Relaxed structures: Ge2Bi2Te5

In Ge2Bi2Te5, one Bi atom in 8 (site 2 of 2) was replaced by Zn, Cd or Sb. All runs used one cell of 36 atoms, in which the atoms and the lattice relaxed.

Ge2Bi2Te5 (R3m), relaxed in r2SCAN+rVV10 (our DFT code):
{"group": "R3m", "cell": {"a": 4.262, "c": 54.329}, "sites": [["Bi", "3a", 0, 0, 0.0002], ["Bi", "3a", 0, 0, 0.5893], ["Ge", "3a", 0, 0, 0.4065], ["Ge", "3a", 0, 0, 0.8057], ["Te", "3a", 0, 0, 0.0988], ["Te", "3a", 0, 0, 0.2957], ["Te", "3a", 0, 0, 0.4976], ["Te", "3a", 0, 0, 0.7004], ["Te", "3a", 0, 0, 0.8902]]}

Ge2Bi2Te5 (R3m), relaxed in rVV10 (our DFT code):
{"group": "R3m", "cell": {"a": 4.357, "c": 54.907}, "sites": [["Bi", "3a", 0, 0, 0.5884], ["Bi", "3a", 0, 0, 0.9993], ["Ge", "3a", 0, 0, 0.4068], ["Ge", "3a", 0, 0, 0.8074], ["Te", "3a", 0, 0, 0.0993], ["Te", "3a", 0, 0, 0.2949], ["Te", "3a", 0, 0, 0.4997], ["Te", "3a", 0, 0, 0.6995], ["Te", "3a", 0, 0, 0.8891]]}

Ge2Bi2Te5 (R3m), relaxed in optPBE-vdW (VASP):
{"group": "R3m", "cell": {"a": 4.342, "c": 55.469}, "sites": [["Bi", "3a", 0, 0, 0.0006], ["Bi", "3a", 0, 0, 0.4106], ["Ge", "3a", 0, 0, 0.1932], ["Ge", "3a", 0, 0, 0.5936], ["Te", "3a", 0, 0, 0.1094], ["Te", "3a", 0, 0, 0.3009], ["Te", "3a", 0, 0, 0.5012], ["Te", "3a", 0, 0, 0.7046], ["Te", "3a", 0, 0, 0.9014]]}

Ge2Bi2Te5 (R3m), relaxed in LDA (CP2K):
{"group": "R3m", "cell": {"a": 4.225, "c": 52.838}, "sites": [["Bi", "3a", 0, 0, 0.0004], ["Bi", "3a", 0, 0, 0.5884], ["Ge", "3a", 0, 0, 0.4064], ["Ge", "3a", 0, 0, 0.8055], ["Te", "3a", 0, 0, 0.0998], ["Te", "3a", 0, 0, 0.2955], ["Te", "3a", 0, 0, 0.4984], ["Te", "3a", 0, 0, 0.7018], ["Te", "3a", 0, 0, 0.8882]]}

Zn substituting for Bi (site 2 of 2) in Ge2Bi2Te5 (R3m), 1 in 8, relaxed in r2SCAN+rVV10 (our DFT code):
{"group": "R3m", "cell": {"a": 8.469, "c": 54.293}, "sites": [["Bi", "3a", 0, 0, 0.9944], ["Bi", "9b", 0.0023, 0.5012, 0.0019], ["Bi", "9b", 0.0034, 0.5017, 0.591], ["Ge", "3a", 0, 0, 0.4047], ["Ge", "3a", 0, 0, 0.8059], ["Ge", "9b", 0.0003, 0.5002, 0.8065], ["Ge", "9b", 0.0005, 0.5002, 0.4071], ["Te", "3a", 0, 0, 0.0998], ["Te", "3a", 0, 0, 0.297], ["Te", "3a", 0, 0, 0.499], ["Te", "3a", 0, 0, 0.7021], ["Te", "3a", 0, 0, 0.8909], ["Te", "9b", 0.0018, 0.5009, 0.4986], ["Te", "9b", 0.0022, 0.5011, 0.0993], ["Te", "9b", 0.0076, 0.5038, 0.7011], ["Te", "9b", 0.0119, 0.506, 0.891], ["Te", "9b", 0.013, 0.5065, 0.2959], ["Zn", "3a", 0, 0, 0.5666]]}

Zn substituting for Bi (site 2 of 2) in Ge2Bi2Te5 (R3m), 1 in 8, relaxed in rVV10 (our DFT code):
{"group": "R3m", "cell": {"a": 8.659, "c": 55.022}, "sites": [["Bi", "3a", 0, 0, 0.5063], ["Bi", "9b", 0.1678, 0.3357, 0.8321], ["Bi", "9b", 0.1686, 0.3373, 0.2429], ["Ge", "3a", 0, 0, 0.095], ["Ge", "3a", 0, 0, 0.6924], ["Ge", "9b", 0.1668, 0.3336, 0.426], ["Ge", "9b", 0.1671, 0.3342, 0.0252], ["Te", "3a", 0, 0, 0.2036], ["Te", "3a", 0, 0, 0.3997], ["Te", "3a", 0, 0, 0.6097], ["Te", "3a", 0, 0, 0.7987], ["Te", "3a", 0, 0, 0.9994], ["Te", "9b", 0.1678, 0.3357, 0.3329], ["Te", "9b", 0.1679, 0.3358, 0.7336], ["Te", "9b", 0.1708, 0.3415, 0.1331], ["Te", "9b", 0.1735, 0.347, 0.5381], ["Te", "9b", 0.1738, 0.3477, 0.9432], ["Zn", "3a", 0, 0, 0.9365]]}

Zn substituting for Bi (site 2 of 2) in Ge2Bi2Te5 (R3m), 1 in 8, relaxed in optPBE-vdW (VASP):
{"group": "R3m", "cell": {"a": 8.635, "c": 55.504}, "sites": [["Bi", "3a", 0, 0, 0.9939], ["Bi", "9b", 0.0026, 0.5013, 0.0013], ["Bi", "9b", 0.0032, 0.5016, 0.5912], ["Ge", "3a", 0, 0, 0.4046], ["Ge", "3a", 0, 0, 0.8068], ["Ge", "9b", 0.0002, 0.5001, 0.8073], ["Ge", "9b", 0.0003, 0.5001, 0.4069], ["Te", "3a", 0, 0, 0.0995], ["Te", "3a", 0, 0, 0.2969], ["Te", "3a", 0, 0, 0.4996], ["Te", "3a", 0, 0, 0.7009], ["Te", "3a", 0, 0, 0.8917], ["Te", "9b", 0.0017, 0.5008, 0.4993], ["Te", "9b", 0.0022, 0.5011, 0.0989], ["Te", "9b", 0.0076, 0.5038, 0.6999], ["Te", "9b", 0.0122, 0.5061, 0.2959], ["Te", "9b", 0.0132, 0.5066, 0.8915], ["Zn", "3a", 0, 0, 0.5668]]}

Zn substituting for Bi (site 2 of 2) in Ge2Bi2Te5 (R3m), 1 in 8, relaxed in LDA (CP2K):
{"group": "R3m", "cell": {"a": 8.394, "c": 52.975}, "sites": [["Bi", "3a", 0, 0, 0.5056], ["Bi", "9b", 0.1679, 0.3358, 0.8311], ["Bi", "9b", 0.1685, 0.3371, 0.243], ["Ge", "3a", 0, 0, 0.0957], ["Ge", "3a", 0, 0, 0.6943], ["Ge", "9b", 0.167, 0.334, 0.0268], ["Ge", "9b", 0.1672, 0.3344, 0.4259], ["Te", "3a", 0, 0, 0.0002], ["Te", "3a", 0, 0, 0.2031], ["Te", "3a", 0, 0, 0.3991], ["Te", "3a", 0, 0, 0.6108], ["Te", "3a", 0, 0, 0.7965], ["Te", "9b", 0.168, 0.336, 0.334], ["Te", "9b", 0.1683, 0.3367, 0.733], ["Te", "9b", 0.171, 0.3419, 0.131], ["Te", "9b", 0.1742, 0.3483, 0.5376], ["Te", "9b", 0.1744, 0.3488, 0.9442], ["Zn", "3a", 0, 0, 0.937]]}

Cd substituting for Bi (site 2 of 2) in Ge2Bi2Te5 (R3m), 1 in 8, relaxed in r2SCAN+rVV10 (our DFT code):
{"group": "R3m", "cell": {"a": 8.482, "c": 54.052}, "sites": [["Bi", "3a", 0, 0, 0.5026], ["Bi", "9b", 0.0007, 0.5003, 0.4999], ["Bi", "9b", 0.0016, 0.5008, 0.9112], ["Cd", "3a", 0, 0, 0.9124], ["Ge", "3a", 0, 0, 0.0946], ["Ge", "3a", 0, 0, 0.6941], ["Ge", "9b", 0.0001, 0.5, 0.6938], ["Ge", "9b", 0.0003, 0.5002, 0.0938], ["Te", "3a", 0, 0, 0.0013], ["Te", "3a", 0, 0, 0.2041], ["Te", "3a", 0, 0, 0.4008], ["Te", "3a", 0, 0, 0.6105], ["Te", "3a", 0, 0, 0.7989], ["Te", "9b", 0.0033, 0.5017, 0.6087], ["Te", "9b", 0.1671, 0.3341, 0.3349], ["Te", "9b", 0.1672, 0.3344, 0.7345], ["Te", "9b", 0.1687, 0.3374, 0.1329], ["Te", "9b", 0.1719, 0.3437, 0.538]]}

Cd substituting for Bi (site 2 of 2) in Ge2Bi2Te5 (R3m), 1 in 8, relaxed in rVV10 (our DFT code):
{"group": "R3m", "cell": {"a": 8.677, "c": 54.741}, "sites": [["Bi", "3a", 0, 0, 0.5041], ["Bi", "9b", 0.0002, 0.5001, 0.5004], ["Bi", "9b", 0.0013, 0.5006, 0.9115], ["Cd", "3a", 0, 0, 0.9155], ["Ge", "3a", 0, 0, 0.0945], ["Ge", "3a", 0, 0, 0.6924], ["Ge", "9b", 0.0005, 0.5002, 0.0935], ["Ge", "9b", 0.0006, 0.5003, 0.6922], ["Te", "3a", 0, 0, 0.2045], ["Te", "3a", 0, 0, 0.4003], ["Te", "3a", 0, 0, 0.6109], ["Te", "3a", 0, 0, 0.7996], ["Te", "3a", 0, 0, 0.9995], ["Te", "9b", 0.1669, 0.3338, 0.3332], ["Te", "9b", 0.1672, 0.3345, 0.734], ["Te", "9b", 0.1674, 0.3347, 0.9431], ["Te", "9b", 0.1691, 0.3383, 0.1338], ["Te", "9b", 0.1723, 0.3447, 0.5386]]}

Cd substituting for Bi (site 2 of 2) in Ge2Bi2Te5 (R3m), 1 in 8, relaxed in optPBE-vdW (VASP):
{"group": "R3m", "cell": {"a": 8.653, "c": 55.277}, "sites": [["Bi", "3a", 0, 0, 0.5039], ["Bi", "9b", 0.0001, 0.5, 0.5002], ["Bi", "9b", 0.0014, 0.5007, 0.9105], ["Cd", "3a", 0, 0, 0.9147], ["Ge", "3a", 0, 0, 0.0949], ["Ge", "3a", 0, 0, 0.6932], ["Ge", "9b", 0.0004, 0.5002, 0.0939], ["Ge", "9b", 0.0004, 0.5002, 0.693], ["Te", "3a", 0, 0, 0.0007], ["Te", "3a", 0, 0, 0.2039], ["Te", "3a", 0, 0, 0.4011], ["Te", "3a", 0, 0, 0.6094], ["Te", "3a", 0, 0, 0.7999], ["Te", "9b", 0.1669, 0.3338, 0.3343], ["Te", "9b", 0.1672, 0.3344, 0.7348], ["Te", "9b", 0.168, 0.336, 0.9417], ["Te", "9b", 0.1691, 0.3382, 0.134], ["Te", "9b", 0.172, 0.3441, 0.5379]]}

Cd substituting for Bi (site 2 of 2) in Ge2Bi2Te5 (R3m), 1 in 8, relaxed in LDA (CP2K):
{"group": "R3m", "cell": {"a": 8.404, "c": 52.699}, "sites": [["Bi", "3a", 0, 0, 0.5033], ["Bi", "9b", 0.0002, 0.5001, 0.4996], ["Bi", "9b", 0.001, 0.5005, 0.9118], ["Cd", "3a", 0, 0, 0.9139], ["Ge", "3a", 0, 0, 0.0951], ["Ge", "3a", 0, 0, 0.6944], ["Ge", "9b", 0.0004, 0.5002, 0.694], ["Ge", "9b", 0.1667, 0.3333, 0.4269], ["Te", "3a", 0, 0, 0.0005], ["Te", "3a", 0, 0, 0.2042], ["Te", "3a", 0, 0, 0.3997], ["Te", "3a", 0, 0, 0.6122], ["Te", "3a", 0, 0, 0.7975], ["Te", "9b", 0.003, 0.5015, 0.6104], ["Te", "9b", 0.1672, 0.3344, 0.3343], ["Te", "9b", 0.1675, 0.3351, 0.7334], ["Te", "9b", 0.1693, 0.3385, 0.1317], ["Te", "9b", 0.1728, 0.3456, 0.5385]]}

Sb substituting for Bi (site 2 of 2) in Ge2Bi2Te5 (R3m), 1 in 8, relaxed in r2SCAN+rVV10 (our DFT code):
{"group": "R3m", "cell": {"a": 8.511, "c": 54.256}, "sites": [["Bi", "3a", 0, 0, 0.502], ["Bi", "9b", 0.1671, 0.3342, 0.8327], ["Bi", "9b", 0.1675, 0.3349, 0.2435], ["Ge", "3a", 0, 0, 0.0939], ["Ge", "3a", 0, 0, 0.694], ["Ge", "9b", 0.1667, 0.3335, 0.4267], ["Ge", "9b", 0.1668, 0.3335, 0.0275], ["Sb", "3a", 0, 0, 0.9123], ["Te", "3a", 0, 0, 0.0022], ["Te", "3a", 0, 0, 0.2042], ["Te", "3a", 0, 0, 0.4011], ["Te", "3a", 0, 0, 0.6096], ["Te", "3a", 0, 0, 0.7994], ["Te", "9b", 0.0007, 0.5003, 0.0021], ["Te", "9b", 0.0066, 0.5033, 0.6096], ["Te", "9b", 0.1668, 0.3337, 0.7345], ["Te", "9b", 0.1681, 0.3361, 0.1332], ["Te", "9b", 0.1685, 0.3369, 0.5382]]}

Sb substituting for Bi (site 2 of 2) in Ge2Bi2Te5 (R3m), 1 in 8, relaxed in rVV10 (our DFT code):
{"group": "R3m", "cell": {"a": 8.703, "c": 54.827}, "sites": [["Bi", "3a", 0, 0, 0.4973], ["Bi", "9b", 0.0008, 0.5004, 0.4997], ["Bi", "9b", 0.0012, 0.5006, 0.0888], ["Ge", "3a", 0, 0, 0.3077], ["Ge", "3a", 0, 0, 0.9063], ["Ge", "9b", 0.0001, 0.5, 0.9068], ["Ge", "9b", 0.0003, 0.5002, 0.3075], ["Sb", "3a", 0, 0, 0.0869], ["Te", "3a", 0, 0, 0.1998], ["Te", "3a", 0, 0, 0.3894], ["Te", "3a", 0, 0, 0.5994], ["Te", "3a", 0, 0, 0.7951], ["Te", "3a", 0, 0, 0.9998], ["Te", "9b", 0.0002, 0.5001, 0.5993], ["Te", "9b", 0.0025, 0.5013, 0.1993], ["Te", "9b", 0.0031, 0.5016, 0.7945], ["Te", "9b", 0.1671, 0.3343, 0.3333], ["Te", "9b", 0.1699, 0.3397, 0.7227]]}

Sb substituting for Bi (site 2 of 2) in Ge2Bi2Te5 (R3m), 1 in 8, relaxed in optPBE-vdW (VASP):
{"group": "R3m", "cell": {"a": 8.672, "c": 55.401}, "sites": [["Bi", "3a", 0, 0, 0.9975], ["Bi", "9b", 0.0008, 0.5004, 0.9997], ["Bi", "9b", 0.0014, 0.5007, 0.5898], ["Ge", "3a", 0, 0, 0.4061], ["Ge", "3a", 0, 0, 0.8071], ["Ge", "9b", 0.0001, 0.5001, 0.4065], ["Ge", "9b", 0.0002, 0.5001, 0.8069], ["Sb", "3a", 0, 0, 0.5881], ["Te", "3a", 0, 0, 0.0987], ["Te", "3a", 0, 0, 0.2955], ["Te", "3a", 0, 0, 0.4989], ["Te", "3a", 0, 0, 0.6994], ["Te", "3a", 0, 0, 0.8908], ["Te", "9b", 0.0002, 0.5001, 0.0986], ["Te", "9b", 0.0025, 0.5013, 0.6989], ["Te", "9b", 0.003, 0.5015, 0.2949], ["Te", "9b", 0.167, 0.3341, 0.8324], ["Te", "9b", 0.1699, 0.3399, 0.2241]]}

Sb substituting for Bi (site 2 of 2) in Ge2Bi2Te5 (R3m), 1 in 8, relaxed in rev-vdW-DF2 (VASP):
{"group": "R3m", "cell": {"a": 8.573, "c": 53.777}, "sites": [["Bi", "3a", 0, 0, 0.4982], ["Bi", "9b", 0.0005, 0.5002, 0.5002], ["Bi", "9b", 0.0011, 0.5005, 0.0888], ["Ge", "3a", 0, 0, 0.3064], ["Ge", "3a", 0, 0, 0.9061], ["Ge", "9b", 0, 0.5, 0.9065], ["Ge", "9b", 0.0003, 0.5001, 0.3062], ["Sb", "3a", 0, 0, 0.0875], ["Te", "3a", 0, 0, 0.2011], ["Te", "3a", 0, 0, 0.3887], ["Te", "3a", 0, 0, 0.5998], ["Te", "3a", 0, 0, 0.7954], ["Te", "3a", 0, 0, 0.9991], ["Te", "9b", 0.0003, 0.5001, 0.5997], ["Te", "9b", 0.0024, 0.5012, 0.2007], ["Te", "9b", 0.0035, 0.5017, 0.7948], ["Te", "9b", 0.1671, 0.3342, 0.3326], ["Te", "9b", 0.1702, 0.3405, 0.7223]]}

Sb substituting for Bi (site 2 of 2) in Ge2Bi2Te5 (R3m), 1 in 8, relaxed in LDA (CP2K):
{"group": "R3m", "cell": {"a": 8.44, "c": 52.75}, "sites": [["Bi", "3a", 0, 0, 0.0013], ["Bi", "9b", 0.1669, 0.3338, 0.3327], ["Bi", "9b", 0.1672, 0.3343, 0.7446], ["Ge", "3a", 0, 0, 0.1943], ["Ge", "3a", 0, 0, 0.5939], ["Ge", "9b", 0.1668, 0.3335, 0.9268], ["Ge", "9b", 0.1668, 0.3336, 0.5277], ["Sb", "3a", 0, 0, 0.4123], ["Te", "3a", 0, 0, 0.1116], ["Te", "3a", 0, 0, 0.2981], ["Te", "3a", 0, 0, 0.5015], ["Te", "3a", 0, 0, 0.7044], ["Te", "3a", 0, 0, 0.9001], ["Te", "9b", 0.0007, 0.5004, 0.5013], ["Te", "9b", 0.0068, 0.5034, 0.1114], ["Te", "9b", 0.1668, 0.3336, 0.2335], ["Te", "9b", 0.1679, 0.3357, 0.6318], ["Te", "9b", 0.1686, 0.3372, 0.0384]]}
